Relaxed structures: Zn3V2O8

In Zn3V2O8, one V atom in 4 was replaced by Ca or Re. All runs used one cell of 26 atoms, in which the atoms and the lattice relaxed.

Ca substituting for V in Zn3V2O8 (Cmce), 1 in 4, spin-polarized, relaxed in r2SCAN:
26
Lattice="-6.0154 0 0 -3.0077 6.0185 -0.0437 0 0.0634 -8.4492" pbc="T T T"
O -4.417 1.423 -8.409
O -1.598 1.423 -8.409
O -7.415 4.567 -8.417
O -4.615 4.567 -8.417
Zn -3.008 5.955 -8.379
V -6.015 4.49 -7.461
O -6.015 3.025 -6.488
O -6.015 5.88 -6.469
Zn -4.45 1.801 -6.445
Zn -1.566 1.801 -6.445
O -6.015 0.101 -6.307
O -3.008 3.308 -6.268
V -3.008 4.715 -5.308
O -4.142 1.505 -4.532
O -1.873 1.505 -4.532
Zn -6.015 5.948 -4.379
O -7.659 4.826 -4.258
O -4.372 4.826 -4.258
Ca -6.015 1.369 -3.188
O -6.015 3.36 -2.322
O -3.008 0.146 -2.095
Zn -7.549 4.38 -2.043
Zn -4.482 4.38 -2.043
O -3.008 2.886 -1.878
O -3.008 5.611 -1.872
V -3.008 1.443 -0.952

Ca substituting for V in Zn3V2O8 (Cmce), 1 in 4, spin-polarized, relaxed in PBEsol:
26
Lattice="-6.0018 0 0 -3.0009 6.0388 -0.0247 0 0.0373 -8.4084" pbc="T T T"
O -4.413 1.399 -8.352
O -1.589 1.399 -8.352
O -7.409 4.567 -8.373
O -4.594 4.567 -8.373
Zn -3.001 5.95 -8.324
V -6.002 4.479 -7.421
O -6.002 3.008 -6.46
Zn -4.441 1.79 -6.404
Zn -1.561 1.79 -6.404
O -6.002 5.854 -6.421
O -6.002 0.057 -6.282
O -3.001 3.295 -6.214
V -3.001 4.705 -5.255
O -4.174 1.466 -4.521
O -1.828 1.466 -4.521
Zn -6.002 5.964 -4.339
O -7.631 4.808 -4.207
O -4.373 4.808 -4.207
Ca -6.002 1.411 -3.163
O -6.002 3.381 -2.275
O -3.001 0.159 -2.084
Zn -7.533 4.405 -2.035
Zn -4.471 4.405 -2.035
O -3.001 2.898 -1.854
O -3.001 5.639 -1.864
V -3.001 1.449 -0.937

Re substituting for V in Zn3V2O8 (Cmce), 1 in 4, spin-polarized, relaxed in r2SCAN:
26
Lattice="-6.077 0 0 -3.0385 5.8196 0.0246 0 -0.0354 -8.2904" pbc="T T T"
O -7.467 4.41 -8.249
O -4.687 4.41 -8.249
Zn -3.038 5.751 -8.216
V -6.077 4.355 -7.272
O -6.077 2.874 -6.385
Zn -4.542 1.566 -6.255
Zn -1.535 1.566 -6.255
O -6.077 5.761 -6.183
O -3.038 5.776 -6.204
O -3.038 2.906 -6.043
V -3.038 4.357 -5.121
O -4.586 1.355 -4.202
O -1.491 1.355 -4.202
O -7.735 4.421 -4.125
O -4.419 4.421 -4.125
Zn -6.077 5.759 -4.141
Re -6.077 1.447 -3.162
O -6.077 2.99 -2.181
O -3.038 0.029 -2.101
Zn -7.616 4.261 -2.023
Zn -4.538 4.261 -2.023
O -3.038 5.752 -1.969
O -3.038 2.89 -1.864
V -3.038 1.416 -0.981
O -4.437 1.364 -0.01
O -1.64 1.364 -0.01

Re substituting for V in Zn3V2O8 (Cmce), 1 in 4, spin-polarized, relaxed in PBEsol:
26
Lattice="-6.0602 0 0 -3.0301 5.8079 0.0323 0 -0.0462 -8.2916" pbc="T T T"
O -7.453 4.396 -8.248
O -4.667 4.396 -8.248
Zn -3.03 5.734 -8.206
V -6.06 4.342 -7.269
O -6.06 2.857 -6.381
Zn -4.528 1.551 -6.265
Zn -1.532 1.551 -6.265
O -6.06 5.748 -6.174
O -3.03 5.761 -6.192
O -3.03 2.885 -6.032
V -3.03 4.339 -5.111
O -4.575 1.344 -4.196
O -1.485 1.344 -4.196
O -7.707 4.398 -4.111
O -4.413 4.398 -4.111
Zn -6.06 5.716 -4.138
Re -6.06 1.45 -3.163
O -6.06 2.971 -2.162
O -3.03 0.02 -2.108
Zn -7.594 4.259 -2.014
Zn -4.526 4.259 -2.014
O -3.03 5.754 -1.973
O -3.03 2.891 -1.865
V -3.03 1.41 -0.986
O -4.43 1.36 -0.012
O -1.63 1.36 -0.012
